Relaxed structures: WMo2Se3Te3

One point defect at a time was put into a sheet of WMo2Se3Te3: Te-on-Se antisite (next to 3 Mo); Se-on-Te antisite (next to 2 Mo and 1 W). The perfect cell has 27 atoms. Its lattice was held, and the atoms relaxed.

A sheet of WMo2Se3Te3, relaxed in HSE06 (VASP):
27
Lattice="7.6586 6.6718 0 -9.5962 3.3288 0 0 0 16.843" pbc="T T F"
Te -2.567 2.961 6.526
Te -3.213 6.295 6.526
Te 5.737 6.3 6.526
Se -5.809 4.063 6.832
Se 3.142 4.067 6.832
Se 2.496 7.401 6.832
Se 0.681 1.861 6.854
Se 0.035 5.195 6.854
Se -0.611 8.528 6.854
W -1.273 1.483 8.39
Mo -4.49 2.589 8.399
W -1.918 4.816 8.39
Mo -5.136 5.922 8.399
Mo 3.815 5.927 8.399
W -2.564 8.15 8.39
Mo -7.677 3.701 8.476
Mo 1.273 3.705 8.476
Mo 0.627 7.039 8.476
Se -2.563 2.962 9.975
Se -3.209 6.296 9.975
Se 5.742 6.3 9.975
Te 0.593 1.844 10.308
Te -5.714 4.081 10.277
Te 3.237 4.086 10.277
Te -0.052 5.178 10.308
Te 2.591 7.419 10.277
Te -0.698 8.511 10.308

A sheet of WMo2Se3Te3, relaxed in PBEsol (VASP):
27
Lattice="7.6198 6.6419 0 -9.549 3.3155 0 0 0 16.843" pbc="T T F"
Te -2.555 2.949 6.51
Te -3.198 6.268 6.51
Te 5.708 6.271 6.51
Se 0.677 1.853 6.837
Se -5.779 4.046 6.814
Se 3.127 4.049 6.814
Se 0.034 5.172 6.837
Se 2.484 7.369 6.814
Se -0.609 8.491 6.837
W -1.268 1.476 8.393
Mo -4.466 2.578 8.396
W -1.911 4.795 8.393
Mo -5.109 5.898 8.396
Mo 3.797 5.901 8.396
W -2.555 8.114 8.393
Mo -7.64 3.685 8.473
Mo 1.266 3.689 8.473
Mo 0.623 7.008 8.473
Se -2.552 2.949 9.994
Se -3.195 6.269 9.994
Se 5.711 6.272 9.994
Te 0.591 1.836 10.326
Te -5.686 4.064 10.294
Te 3.22 4.068 10.294
Te -0.052 5.156 10.326
Te 2.577 7.387 10.294
Te -0.695 8.475 10.326

A sheet of WMo2Se3Te3, relaxed in r2SCAN (VASP):
27
Lattice="7.7523 6.7539 0 -9.7138 3.37 0 0 0 16.843" pbc="T T F"
Te -2.595 2.999 6.517
Te -3.249 6.373 6.517
Te 5.811 6.378 6.517
Se -5.882 4.112 6.829
Se 3.178 4.117 6.829
Se 2.524 7.492 6.829
Se 0.688 1.884 6.854
Se 0.034 5.259 6.854
Se -0.62 8.633 6.854
W -1.287 1.501 8.386
Mo -4.544 2.621 8.397
W -1.941 4.876 8.386
Mo -5.198 5.995 8.397
Mo 3.862 6 8.397
W -2.594 8.251 8.386
Mo -7.773 3.746 8.48
Mo 1.287 3.751 8.48
Mo 0.633 7.125 8.48
Se -2.591 2.999 9.969
Se -3.245 6.374 9.969
Se 5.815 6.379 9.969
Te 0.596 1.866 10.318
Te -5.782 4.132 10.287
Te 3.278 4.136 10.287
Te -0.058 5.241 10.318
Te 2.624 7.511 10.287
Te -0.712 8.615 10.318

A sheet of WMo2Se3Te3, relaxed in vdW-DF-C09 (SIESTA):
27
Lattice="7.697 6.7069 0 -9.6449 3.347 0 0 0 16.843" pbc="T T F"
Te -2.581 2.977 6.483
Te -3.23 6.328 6.483
Te 5.765 6.333 6.483
Se 0.687 1.872 6.811
Se -5.84 4.084 6.787
Se 3.155 4.088 6.787
Se 0.037 5.223 6.811
Se 2.506 7.44 6.787
Se -0.612 8.574 6.811
W -1.279 1.491 8.391
Mo -4.512 2.603 8.395
W -1.929 4.842 8.391
Mo -5.162 5.954 8.395
Mo 3.834 5.958 8.395
W -2.578 8.193 8.391
Mo -7.716 3.721 8.477
Mo 1.279 3.725 8.477
Mo 0.63 7.076 8.477
Se -2.578 2.978 10.019
Se -3.227 6.329 10.019
Se 5.769 6.333 10.019
Te -5.741 4.103 10.32
Te 3.254 4.108 10.32
Te 2.605 7.459 10.32
Te 0.596 1.854 10.354
Te -0.053 5.205 10.354
Te -0.702 8.557 10.354

A neutral Te-on-Se antisite (next to 3 Mo) in a sheet of WMo2Se3Te3, 27-atom cell, relaxed in HSE06 (VASP):
27
Lattice="7.6586 6.6718 0 -9.5962 3.3288 0 0 0 16.843" pbc="T T F"
Te -2.539 2.958 6.531
Te -3.188 6.308 6.531
Te -5.816 4.061 6.606
Te 5.737 6.3 6.552
Se 3.135 4.09 6.838
Se 2.498 7.377 6.838
Se 0.657 1.874 6.86
Se 0.035 5.195 6.869
Se -0.628 8.508 6.86
W -1.273 1.489 8.411
Mo -4.463 2.558 8.393
W -1.919 4.816 8.402
Mo 3.81 5.926 8.419
Mo -5.123 5.961 8.393
W -2.562 8.144 8.411
Mo -7.718 3.693 8.47
Mo 1.274 3.705 8.487
Mo 0.628 7.04 8.487
Se -2.564 2.966 9.992
Se -3.208 6.292 9.992
Se 5.741 6.3 9.993
Te -5.716 4.08 10.22
Te 0.595 1.846 10.324
Te 3.237 4.084 10.293
Te -0.051 5.178 10.318
Te 2.59 7.421 10.293
Te -0.696 8.51 10.324

A neutral Te-on-Se antisite (next to 3 Mo) in a sheet of WMo2Se3Te3, 27-atom cell, relaxed in PBEsol (VASP):
27
Lattice="7.6198 6.6419 0 -9.549 3.3155 0 0 0 16.843" pbc="T T F"
Te -2.527 2.946 6.516
Te -3.173 6.281 6.516
Te 5.708 6.272 6.534
Te -5.788 4.044 6.586
Se 0.654 1.866 6.844
Se 3.12 4.071 6.82
Se 2.486 7.346 6.82
Se -0.625 8.471 6.844
Se 0.035 5.172 6.851
W -1.269 1.48 8.415
Mo -4.442 2.55 8.39
W -1.911 4.795 8.405
Mo -5.097 5.933 8.39
Mo 3.794 5.901 8.415
W -2.554 8.11 8.415
Mo -7.678 3.678 8.469
Mo 1.267 3.689 8.484
Mo 0.624 7.008 8.484
Se -2.553 2.953 10.01
Se -3.194 6.264 10.01
Se 5.711 6.272 10.013
Te -5.689 4.063 10.24
Te 0.593 1.838 10.342
Te 3.22 4.065 10.309
Te -0.05 5.156 10.336
Te 2.576 7.389 10.309
Te -0.693 8.474 10.342

A neutral Te-on-Se antisite (next to 3 Mo) in a sheet of WMo2Se3Te3, 27-atom cell, relaxed in r2SCAN (VASP):
27
Lattice="7.7523 6.7539 0 -9.7138 3.37 0 0 0 16.843" pbc="T T F"
Te -2.566 2.996 6.523
Te -3.223 6.387 6.523
Te 5.811 6.378 6.543
Te -5.889 4.111 6.598
Se 3.17 4.141 6.836
Se 2.526 7.466 6.836
Se 0.664 1.898 6.861
Se 0.035 5.259 6.87
Se -0.637 8.611 6.861
W -1.288 1.507 8.409
Mo -4.517 2.588 8.389
W -1.94 4.876 8.399
Mo -5.185 6.036 8.389
Mo 3.858 5.999 8.418
W -2.593 8.245 8.409
Mo -7.814 3.738 8.473
Mo 1.288 3.751 8.493
Mo 0.634 7.125 8.493
Se -2.592 3.003 9.986
Se -3.244 6.37 9.986
Se 5.815 6.379 9.989
Te -5.785 4.131 10.225
Te 0.597 1.868 10.334
Te 3.277 4.134 10.303
Te -0.057 5.241 10.329
Te 2.622 7.513 10.303
Te -0.71 8.614 10.334

A neutral Te-on-Se antisite (next to 3 Mo) in a sheet of WMo2Se3Te3, 27-atom cell, relaxed in vdW-DF-C09 (SIESTA):
27
Lattice="7.697 6.7069 0 -9.6449 3.347 0 0 0 16.843" pbc="T T F"
Te -2.553 2.975 6.488
Te -3.205 6.341 6.488
Te 5.765 6.333 6.507
Te -5.848 4.083 6.561
Se 0.662 1.887 6.818
Se 3.149 4.112 6.793
Se 0.039 5.223 6.825
Se 2.509 7.415 6.793
Se -0.629 8.551 6.818
W -1.281 1.495 8.413
Mo -4.487 2.573 8.389
W -1.928 4.842 8.402
Mo -5.149 5.991 8.389
Mo 3.832 5.958 8.416
W -2.577 8.189 8.413
Mo -7.755 3.713 8.472
Mo 1.28 3.726 8.489
Mo 0.631 7.076 8.489
Se -2.578 2.982 10.035
Se -3.226 6.325 10.035
Se 5.769 6.333 10.039
Te -5.744 4.103 10.264
Te 3.254 4.106 10.336
Te 2.604 7.46 10.336
Te 0.598 1.856 10.37
Te -0.052 5.206 10.365
Te -0.7 8.555 10.37

A neutral Se-on-Te antisite (next to 2 Mo and 1 W) in a sheet of WMo2Se3Te3, 27-atom cell, relaxed in HSE06 (VASP):
27
Lattice="7.6586 6.6718 0 -9.5962 3.3288 0 0 0 16.843" pbc="T T F"
Te -2.57 2.96 6.542
Te -3.212 6.295 6.537
Te 5.734 6.3 6.542
Se 0.681 1.861 6.802
Se -5.806 4.06 6.846
Se 3.143 4.071 6.846
Se 0.035 5.197 6.868
Se 2.495 7.401 6.852
Se -0.61 8.526 6.868
W -1.238 1.489 8.387
Mo -4.49 2.585 8.42
W -1.919 4.816 8.402
Mo -5.134 5.923 8.409
Mo 3.813 5.931 8.42
W -2.565 8.15 8.402
Mo -7.701 3.727 8.469
Mo 1.261 3.672 8.469
Mo 0.629 7.039 8.497
Se -2.542 2.95 9.983
Se -3.208 6.296 9.989
Se 5.757 6.319 9.983
Se 0.597 1.845 10.077
Te -5.738 4.086 10.284
Te 3.216 4.072 10.284
Te -0.045 5.153 10.315
Te 2.591 7.419 10.302
Te -0.701 8.537 10.315

A neutral Se-on-Te antisite (next to 2 Mo and 1 W) in a sheet of WMo2Se3Te3, 27-atom cell, relaxed in PBEsol (VASP):
27
Lattice="7.6198 6.6419 0 -9.549 3.3155 0 0 0 16.843" pbc="T T F"
Te -2.558 2.947 6.525
Te -3.197 6.268 6.521
Te 5.705 6.272 6.525
Se 0.678 1.853 6.788
Se -5.777 4.043 6.828
Se 3.128 4.053 6.828
Se 2.482 7.368 6.836
Se 0.034 5.175 6.852
Se -0.608 8.489 6.852
W -1.236 1.482 8.391
Mo -4.466 2.576 8.416
W -1.912 4.794 8.404
Mo -5.109 5.898 8.405
Mo 3.796 5.903 8.416
W -2.555 8.115 8.404
Mo -7.661 3.71 8.468
Mo 1.255 3.659 8.468
Mo 0.622 7.008 8.496
Se -2.531 2.938 10.003
Se -3.194 6.269 10.007
Se 5.726 6.291 10.003
Se 0.595 1.837 10.091
Te -5.709 4.069 10.3
Te 3.201 4.054 10.3
Te -0.045 5.131 10.333
Te 2.576 7.387 10.317
Te -0.698 8.5 10.333

A neutral Se-on-Te antisite (next to 2 Mo and 1 W) in a sheet of WMo2Se3Te3, 27-atom cell, relaxed in r2SCAN (VASP):
27
Lattice="7.7523 6.7539 0 -9.7138 3.37 0 0 0 16.843" pbc="T T F"
Te -2.598 2.997 6.533
Te -3.248 6.373 6.529
Te 5.808 6.379 6.533
Se 0.689 1.884 6.797
Se -5.88 4.109 6.844
Se 3.178 4.121 6.844
Se 0.035 5.261 6.869
Se 2.523 7.491 6.851
Se -0.618 8.631 6.869
W -1.251 1.508 8.382
Mo -4.544 2.617 8.419
W -1.94 4.875 8.399
Mo -5.198 5.996 8.408
Mo 3.861 6.003 8.419
W -2.594 8.252 8.399
Mo 1.275 3.716 8.473
Mo -7.797 3.773 8.473
Mo 0.634 7.126 8.503
Se -2.569 2.987 9.978
Se -3.244 6.374 9.983
Se 5.831 6.399 9.978
Se 0.598 1.866 10.081
Te -5.808 4.137 10.293
Te 3.256 4.122 10.293
Te -0.05 5.215 10.325
Te 2.624 7.511 10.311
Te -0.714 8.643 10.325

A neutral Se-on-Te antisite (next to 2 Mo and 1 W) in a sheet of WMo2Se3Te3, 27-atom cell, relaxed in vdW-DF-C09 (SIESTA):
27
Lattice="7.697 6.7069 0 -9.6449 3.347 0 0 0 16.843" pbc="T T F"
Te -2.584 2.975 6.496
Te -3.23 6.328 6.493
Te 5.762 6.334 6.496
Se 0.689 1.872 6.762
Se -5.837 4.081 6.802
Se 3.157 4.093 6.802
Se 0.038 5.225 6.826
Se 2.504 7.439 6.81
Se -0.61 8.573 6.826
W -1.248 1.497 8.386
Mo -4.511 2.6 8.416
W -1.929 4.84 8.401
Mo -5.161 5.954 8.405
Mo 3.835 5.961 8.416
W -2.579 8.195 8.401
Mo -7.737 3.745 8.472
Mo 1.269 3.695 8.472
Mo 0.628 7.076 8.501
Se -2.554 2.965 10.027
Se -3.226 6.329 10.031
Se 5.786 6.354 10.027
Se 0.598 1.854 10.12
Te -5.764 4.107 10.327
Te 3.235 4.096 10.327
Te 2.603 7.459 10.344
Te -0.048 5.179 10.361
Te -0.708 8.583 10.361
